Relaxed structures: Mo6SbS8

One point defect at a time was put into Mo6SbS8: Sb-on-S antisite (next to 3 Mo and 1 Sb); S vacancy (next to 4 Mo); O interstitial. The perfect cell has 30 atoms. Its lattice was held, and the atoms relaxed.

Mo6SbS8 (R-3), relaxed in PBEsol:
{"group": "R-3", "cell": {"a": 9.081, "c": 11.161}, "sites": [["Mo", "18f", 0.018, 0.1788, 0.3992], ["S", "6c", 0, 0, 0.2375], ["S", "18f", 0.0028, 0.38, 0.2517], ["Sb", "3a", 0, 0, 0]]}

A neutral Sb-on-S antisite (next to 3 Mo and 1 Sb) in Mo6SbS8 (R-3), 30-atom cell, relaxed in PBEsol:
{"group": "R3", "cell": {"a": 9.081, "c": 22.322}, "sites": [["Mo", "9b", 0.0164, 0.8374, 0.2994], ["Mo", "9b", 0.0178, 0.8394, 0.8028], ["Mo", "9b", 0.1707, 0.485, 0.3694], ["Mo", "9b", 0.1709, 0.4875, 0.8665], ["S", "3a", 0, 0, 0.1192], ["S", "3a", 0, 0, 0.3764], ["S", "3a", 0, 0, 0.8834], ["S", "9b", 0.0002, 0.3804, 0.1281], ["S", "9b", 0.003, 0.6233, 0.3764], ["S", "9b", 0.0073, 0.6268, 0.8737], ["S", "9b", 0.0415, 0.3362, 0.959], ["Sb", "3a", 0, 0, 0.0013], ["Sb", "3a", 0, 0, 0.4865], ["Sb", "3a", 0, 0, 0.6074]]}

A neutral S vacancy (next to 4 Mo) in Mo6SbS8 (R-3), 30-atom cell, relaxed in PBEsol:
29
Lattice="-4.5403 7.8641 0 4.5403 7.8641 0 0 -5.2427 -7.4406" pbc="T T T"
Mo -0.85 -1.231 -6.708
Mo -0.668 1.53 -6.706
Mo 1.566 -0.024 -6.609
S 1.227 -2.412 -6.455
S -2.731 0.321 -6.496
S 1.582 2.381 -6.394
S 0.072 5.32 -6.336
S 0.046 10.48 -4.867
S -1.113 2.67 -4.606
S 2.913 5.654 -4.647
S -1.709 7.621 -4.549
Mo 0.676 -1.309 -4.363
Mo -1.49 0.203 -4.409
Mo 0.894 1.355 -4.339
Sb 0.032 5.349 -3.686
Mo -0.565 11.944 -3.091
Mo -0.823 9.308 -2.967
Mo 1.561 10.404 -3.001
S 1.8 3.029 -2.755
S -2.784 4.944 -2.787
S 1.172 7.937 -2.77
S -0.004 0.056 -2.53
Sb 3.351 5.633 -1.074
S 0.036 5.337 -1.025
S -1.723 2.422 -0.917
S -1.581 8.35 -0.89
Mo 0.711 9.124 -0.68
Mo 1.019 11.829 -0.671
Mo -1.517 10.727 -0.649

A neutral O interstitial in Mo6SbS8 (R-3), 30-atom cell, relaxed in PBEsol:
31
Lattice="-4.5403 7.8641 0 4.5403 7.8641 0 0 -5.2427 -7.4406" pbc="T T T"
Sb -0.015 -5.183 -7.434
Mo -0.902 -1.294 -6.692
Mo 1.493 -0.184 -6.744
Mo -0.653 1.397 -6.702
S 1.7 2.238 -6.552
S 1.119 -2.612 -6.509
S -2.728 0.301 -6.456
S -0.033 5.304 -6.407
S 0.019 10.376 -4.805
S -1.74 7.489 -4.661
S -1.091 2.596 -4.619
S 2.826 5.574 -4.642
Mo 0.649 -1.426 -4.452
Mo 0.893 1.231 -4.472
Mo -1.517 0.105 -4.43
Sb -0.084 5.181 -3.813
Mo -0.691 11.834 -3.058
Mo -0.898 9.177 -2.977
Mo 1.521 10.32 -2.973
S 1.711 2.899 -2.856
S -2.874 4.845 -2.854
S 1.117 7.873 -2.781
S 0.035 -0.012 -2.642
S 2.977 5.145 -1.196
S -0.111 5.214 -1.082
S -1.703 8.22 -0.896
S 2.743 10.184 -0.893
Mo 0.899 11.805 -0.76
Mo 0.626 9.102 -0.728
Mo -1.593 10.641 -0.747
O -0.257 13.676 -0.405
